Crystal record: SrB2VO6 (R-3)

The starting structure is that of SrB2SnO6 (R-3), with Sn replaced by V.

VASP relaxed the atoms and the lattice in PBE+U, with PBE PAW potentials (B, O, V_pv, Sr_sv), a 520 eV cutoff, Gaussian smearing of 0.05 eV, U = 3.25 eV on V d and 5×5×5 k-points along the computed cell's own vectors. r2SCAN was run once at that geometry, with no U, from the same starting spins. The spins are collinear and spin–orbit coupling is left out, so no moment has an orbital part. An atom's moment is the part within a sphere round it, so the atoms' moments needn't add up to the cell's. In a test, such moments on V to Ni lay typically 0.2 to 0.4 μB from measured ordered moments. In a test, a search of spin orders like the one below ended with antiparallel spins for three in four known antiferromagnets, and with parallel ones for seven in eight ferromagnets.

Computing times, on virtual CPUs of a shared server
Method | k-points | Work | Runs | Total CPU time
PBE+U (VASP) | 5×5×5 | 1 cell of 10 atoms, relaxed | 6 | 91 min
r2SCAN (VASP) | 5×5×5 | 1 cell of 10 atoms, fixed geometry | 1 | 6.1 min
A total includes any relaxation, mostly from another method's geometry, and further runs for band edges, spin states, other properties or references, whose cells and meshes can differ.

The PBE+U formation energy is against the pure elements, each relaxed by the same method but with no U on V. It includes the fitted corrections of Wang et al. (2021) that the Materials Project uses: −0.687 eV for each O and −1.700 eV for each V. In a test on known compounds, such values lay typically 0.05 eV per atom from measured enthalpies, and over 0.18 in one case of ten. It doesn't show whether the crystal is stable against other compounds.

The crystal is trigonal (R-3). Its 10-atom cell in fractional coordinates:
a, b, c = 4.949, 4.949, 6.142 Å; α, β, γ = 113.76°, 113.76°, 60°
B 0.2326 0.2326 0.6977
B 0.7674 0.7674 0.3023
O 0.3058 0.4744 0.7095
O 0.9293 0.3058 0.7095
O 0.5256 0.0707 0.2905
O 0.6942 0.5256 0.2905
O 0.0707 0.6942 0.2905
O 0.4744 0.9293 0.7095
V 0.5 0.5 0.5
Sr 0 0 0

Spin moments in μB, in the same order of atoms:
PBE+U: 0.01 0.01 −0.01 −0.01 −0.01 −0.01 −0.01 −0.01 1.03 0.00
r2SCAN: 0.01 0.01 −0.02 −0.02 −0.02 −0.02 −0.02 −0.02 1.02 0.00

Net spin moment of the 10-atom cell: PBE+U gives 1.00 μB, r2SCAN gives 1.00 μB
Formation energy: PBE+U gives −2.915 eV/atom
Volume: PBE+U gives 11.53 Å³ per atom

In PBE+U the state given has parallel spins, and a gap at the computed k-points. Its spins started with sizes of 3 μB on V. The crystal was first relaxed from a start with parallel spins, and two other patterns of signs were then tried at that geometry. The first state is the one given. The nearest other had antiparallel spins that cancel, and lay within 1 meV per atom of V of it, above or below. So small a difference leaves the true order open. The relaxation kept the symmetry of the atoms and their starting spins. Any distortions of under 0.02 Å were then averaged out.